Relaxed structures: HfWCr4

One point defect at a time was put into HfWCr4: Cr vacancy; W vacancy. The perfect cell has 24 atoms. Its lattice was held, and the atoms relaxed.

HfWCr4 (F-43m), relaxed in r2SCAN (our DFT code):
{"group": "F-43m", "cell": {"a": 6.904}, "sites": [["Cr", "16e", 0.1244, 0.1244, 0.6244], ["Hf", "4a", 0, 0, 0], ["W", "4c", 0.25, 0.25, 0.25]]}

HfWCr4 (F-43m), relaxed in PBEsol (our DFT code):
{"group": "F-43m", "cell": {"a": 6.866}, "sites": [["Cr", "16e", 0.1245, 0.1245, 0.6245], ["Hf", "4a", 0, 0, 0], ["W", "4c", 0.25, 0.25, 0.25]]}

HfWCr4 (F-43m), relaxed in LDA (VASP):
{"group": "F-43m", "cell": {"a": 6.802}, "sites": [["Cr", "16e", 0.1245, 0.1245, 0.6245], ["Hf", "4a", 0, 0, 0], ["W", "4c", 0.25, 0.25, 0.25]]}

HfWCr4 (F-43m), relaxed in MS0 (VASP):
{"group": "F-43m", "cell": {"a": 6.855}, "sites": [["Cr", "16e", 0.1242, 0.1242, 0.6242], ["Hf", "4a", 0, 0, 0], ["W", "4c", 0.25, 0.25, 0.25]]}

A neutral Cr vacancy in HfWCr4 (F-43m), 24-atom cell, relaxed in r2SCAN (our DFT code):
{"group": "R3m", "cell": {"a": 9.764, "c": 11.959}, "sites": [["Cr", "9b", 0.0006, 0.5003, 0.3749], ["Cr", "9b", 0.0802, 0.1603, 0.5385], ["Cr", "9b", 0.1638, 0.0819, 0.2107], ["Cr", "18c", 0.082, 0.4153, 0.5412], ["Hf", "3a", 0, 0, 0.9993], ["Hf", "9b", 0.0023, 0.5011, 0.0008], ["W", "3a", 0, 0, 0.7482], ["W", "9b", 0.0061, 0.5031, 0.7517]]}

A neutral Cr vacancy in HfWCr4 (F-43m), 24-atom cell, relaxed in PBEsol (our DFT code):
{"group": "R3m", "cell": {"a": 9.71, "c": 11.892}, "sites": [["Cr", "9b", 0.0004, 0.5002, 0.375], ["Cr", "9b", 0.0802, 0.1605, 0.5378], ["Cr", "9b", 0.1638, 0.0819, 0.211], ["Cr", "18c", 0.0819, 0.4152, 0.5414], ["Hf", "3a", 0, 0, 0.9993], ["Hf", "9b", 0.0018, 0.5009, 0.0007], ["W", "3a", 0, 0, 0.7485], ["W", "9b", 0.0058, 0.5029, 0.7517]]}

A neutral Cr vacancy in HfWCr4 (F-43m), 24-atom cell, relaxed in LDA (VASP):
{"group": "R3m", "cell": {"a": 9.619, "c": 11.781}, "sites": [["Cr", "9b", 0.0005, 0.5003, 0.3751], ["Cr", "9b", 0.08, 0.16, 0.5378], ["Cr", "9b", 0.1637, 0.0818, 0.2107], ["Cr", "18c", 0.0817, 0.415, 0.5414], ["Hf", "3a", 0, 0, 0.9989], ["Hf", "9b", 0.0026, 0.5013, 0.0009], ["W", "3a", 0, 0, 0.7486], ["W", "9b", 0.0051, 0.5025, 0.7517]]}

A neutral Cr vacancy in HfWCr4 (F-43m), 24-atom cell, relaxed in MS0 (VASP):
{"group": "R3m", "cell": {"a": 9.694, "c": 11.873}, "sites": [["Cr", "9b", 0.001, 0.5005, 0.3748], ["Cr", "9b", 0.0802, 0.1604, 0.5384], ["Cr", "9b", 0.1644, 0.0822, 0.2111], ["Cr", "18c", 0.0002, 0.2513, 0.8744], ["Hf", "3a", 0, 0, 0.9994], ["Hf", "9b", 0.0035, 0.5018, 0.0009], ["W", "3a", 0, 0, 0.7471], ["W", "9b", 0.0056, 0.5028, 0.7521]]}

A neutral W vacancy in HfWCr4 (F-43m), 24-atom cell, relaxed in r2SCAN (our DFT code):
{"group": "P-43m", "cell": {"a": 6.904}, "sites": [["Cr", "4e", 0.3774, 0.3774, 0.3774], ["Cr", "12i", 0.1282, 0.1282, 0.3786], ["Hf", "4e", 0.2406, 0.2406, 0.7594], ["W", "3c", 0, 0.5, 0.5]]}

A neutral W vacancy in HfWCr4 (F-43m), 24-atom cell, relaxed in PBEsol (our DFT code):
{"group": "P-43m", "cell": {"a": 6.866}, "sites": [["Cr", "4e", 0.3773, 0.3773, 0.3773], ["Cr", "12i", 0.1281, 0.1281, 0.3785], ["Hf", "4e", 0.2413, 0.2413, 0.7587], ["W", "3c", 0, 0.5, 0.5]]}

A neutral W vacancy in HfWCr4 (F-43m), 24-atom cell, relaxed in LDA (VASP):
{"group": "P-43m", "cell": {"a": 6.802}, "sites": [["Cr", "4e", 0.3776, 0.3776, 0.3776], ["Cr", "12i", 0.1283, 0.1283, 0.3787], ["Hf", "4e", 0.2403, 0.2403, 0.7597], ["W", "3c", 0, 0.5, 0.5]]}

A neutral W vacancy in HfWCr4 (F-43m), 24-atom cell, relaxed in MS0 (VASP):
{"group": "P-43m", "cell": {"a": 6.855}, "sites": [["Cr", "4e", 0.3775, 0.3775, 0.3775], ["Cr", "12i", 0.1285, 0.1285, 0.379], ["Hf", "4e", 0.2372, 0.2372, 0.7628], ["W", "3c", 0, 0.5, 0.5]]}
